Crystal record: ZnSnO3 (Pnc2)

The starting structure is that of In2O3 (Pbcn), with In replaced by equal parts of Zn and Sn in one ordered arrangement.

How was it computed?
Our DFT code relaxed the cell in HSE06, with our DFT code's soft PAW datasets, plane waves to 420 eV, Gaussian smearing of 0.02 eV. A copy was also relaxed with r2SCAN (our DFT code).

Computing times, on virtual CPUs of a shared AMD EPYC server
Method | k-points | One run
HSE06 (our DFT code) | 4×3×4 | 2.5 min on 2 CPUs
HSE06 (VASP) | 3×2×3 | not given
r2SCAN (our DFT code) | 4×3×4 | 65 s on 1 CPU
mBEEF (VASP) | 4×3×4 | not given
r2SCAN (our DFT code, second run) | 4×3×4 | 45 s on 1 CPU
HISS (our DFT code) | 2×2×2 | 64 s on 1 CPU
One run is the wall time to compute the 20-atom cell from scratch, at fixed geometry with those k-points, plus any analysis of its bands, orbitals and charges, which differs between methods. Semilocal runs correct the energies, forces and stresses of HSE06 (VASP) for a coarse k-mesh, and a single run's time leaves them out.

What does the calculation predict?
Band gap (eV): HSE06 gives 2.75, r2SCAN gives 1.56
Formation energy (eV/atom): HSE06 gives −1.516, r2SCAN gives −1.677
Volume per atom (Å³): HSE06 gives 11.02, r2SCAN gives 11.02

In HSE06 the gap is indirect; the conduction edge is mainly Sn s, O s and Zn s. The hybrid HISS in our DFT code disagrees on the band gap, giving 3.80 eV. PBEsol in our DFT code disagrees on the band gap, giving 0.84 eV.

What has been measured?
A sample of this composition has been made, with a cell that fits R3c (quoted by Fan et al., 2014).

What is known of its stability?
At 0 K, PBEsol in our DFT code finds no imaginary vibration at the zone centre.

Where are the atoms?
The crystal is orthorhombic (Pnc2). Its primitive cell in fractional coordinates:
a, b, c = 5.4, 7.787, 5.244 Å; α, β, γ = 90°, 90°, 90°
O 0.3572 0.8549 0.3893
O 0.849 0.6629 0.1027
O 0.151 0.3371 0.1027
O 0.6428 0.1451 0.3893
O 0.151 0.1629 0.6027
O 0.6428 0.3549 0.8893
O 0.3572 0.6451 0.8893
O 0.849 0.8371 0.6027
O 0.5 0 0.9582
O 0 0.5 0.5508
O 0 0 0.0508
O 0.5 0.5 0.4582
Zn 0.7768 0.3776 0.256
Zn 0.2232 0.6224 0.256
Zn 0.2232 0.8776 0.756
Zn 0.7768 0.1224 0.756
Sn 0.2806 0.1099 0.2475
Sn 0.7194 0.8901 0.2475
Sn 0.7194 0.6099 0.7475
Sn 0.2806 0.3901 0.7475